Relaxed structures: TlHF2

In TlHF2, every Tl atom was replaced by K, Ag, In or Cs. Each began in the structure of TlHF2, and the atoms and the lattice relaxed within its symmetry.

TlHF2 (P63/mmc), relaxed in PBEsol:
{"group": "P6_3/mmc", "cell": {"a": 4.238, "c": 9.893}, "sites": [["F", "4f", "1/3", "2/3", 0.1342], ["H", "2c", "1/3", "2/3", 0.25], ["Tl", "2a", 0, 0, 0]]}

TlHF2 (P63/mmc), relaxed in r2SCAN:
{"group": "P6_3/mmc", "cell": {"a": 4.267, "c": 9.837}, "sites": [["F", "4f", "1/3", "2/3", 0.1344], ["H", "2c", "1/3", "2/3", 0.25], ["Tl", "2a", 0, 0, 0]]}

KHF2 (P63/mmc), relaxed in HSE06:
{"group": "P6_3/mmc", "cell": {"a": 4.079, "c": 9.675}, "sites": [["F", "4f", "1/3", "2/3", 0.133], ["H", "2c", "1/3", "2/3", 0.25], ["K", "2a", 0, 0, 0]]}

KHF2 (P63/mmc), relaxed in PBEsol:
{"group": "P6_3/mmc", "cell": {"a": 4.04, "c": 9.625}, "sites": [["F", "4f", "1/3", "2/3", 0.1312], ["H", "2c", "1/3", "2/3", 0.25], ["K", "2a", 0, 0, 0]]}

AgHF2 (P63/mmc), relaxed in HSE06:
{"group": "P6_3/mmc", "cell": {"a": 3.817, "c": 9.32}, "sites": [["Ag", "2a", 0, 0, 0], ["F", "4f", "1/3", "2/3", 0.1286], ["H", "2c", "1/3", "2/3", 0.25]]}

AgHF2 (P63/mmc), relaxed in PBEsol:
{"group": "P6_3/mmc", "cell": {"a": 3.723, "c": 9.284}, "sites": [["Ag", "2a", 0, 0, 0], ["F", "4f", "1/3", "2/3", 0.1269], ["H", "2c", "1/3", "2/3", 0.25]]}

InHF2 (P63/mmc), unstable to distortion according to a learned potential, relaxed in HSE06 (doubtful: two programs disagree under PBEsol):
{"group": "P6_3/mmc", "cell": {"a": 4.329, "c": 9.752}, "sites": [["F", "4f", "1/3", "2/3", 0.1337], ["H", "2c", "1/3", "2/3", 0.25], ["In", "2a", 0, 0, 0]]}

InHF2 (P63/mmc), unstable to distortion according to a learned potential, relaxed in PBEsol (doubtful: two programs disagree under PBEsol):
{"group": "P6_3/mmc", "cell": {"a": 4.184, "c": 9.809}, "sites": [["F", "4f", "1/3", "2/3", 0.1331], ["H", "2c", "1/3", "2/3", 0.25], ["In", "2a", 0, 0, 0]]}

InHF2 (P63/mmc), unstable to distortion according to a learned potential, relaxed in r2SCAN (doubtful: two programs disagree under PBEsol):
{"group": "P6_3/mmc", "cell": {"a": 4.299, "c": 9.368}, "sites": [["F", "4f", "1/3", "2/3", 0.1285], ["H", "2c", "1/3", "2/3", 0.25], ["In", "2a", 0, 0, 0]]}

CsHF2 (P63/mmc), relaxed in PBEsol (doubtful: two programs disagree under PBEsol):
{"group": "P6_3/mmc", "cell": {"a": 4.573, "c": 10.125}, "sites": [["Cs", "2a", 0, 0, 0], ["F", "4f", "1/3", "2/3", 0.137], ["H", "2c", "1/3", "2/3", 0.25]]}

CsHF2 (P63/mmc), relaxed in r2SCAN (doubtful: two programs disagree under PBEsol):
{"group": "P6_3/mmc", "cell": {"a": 4.62, "c": 10.121}, "sites": [["Cs", "2a", 0, 0, 0], ["F", "4f", "1/3", "2/3", 0.1377], ["H", "2c", "1/3", "2/3", 0.25]]}

KHF2 (P63/mmc), held on the lattice of TlHF2, relaxed in HSE06:
{"group": "P6_3/mmc", "cell": {"a": 4.36, "c": 9.901}, "sites": [["F", "4f", "1/3", "2/3", 0.1349], ["H", "2c", "1/3", "2/3", 0.25], ["K", "2a", 0, 0, 0]]}

KHF2 (P63/mmc), held on the lattice of TlHF2, relaxed in PBEsol:
{"group": "P6_3/mmc", "cell": {"a": 4.237, "c": 9.894}, "sites": [["F", "4f", "1/3", "2/3", 0.1337], ["H", "2c", "1/3", "2/3", 0.25], ["K", "2a", 0, 0, 0]]}

KHF2 (P63/mmc), held on the lattice of TlHF2, relaxed in r2SCAN:
{"group": "P6_3/mmc", "cell": {"a": 4.266, "c": 9.841}, "sites": [["F", "4f", "1/3", "2/3", 0.1337], ["H", "2c", "1/3", "2/3", 0.25], ["K", "2a", 0, 0, 0]]}
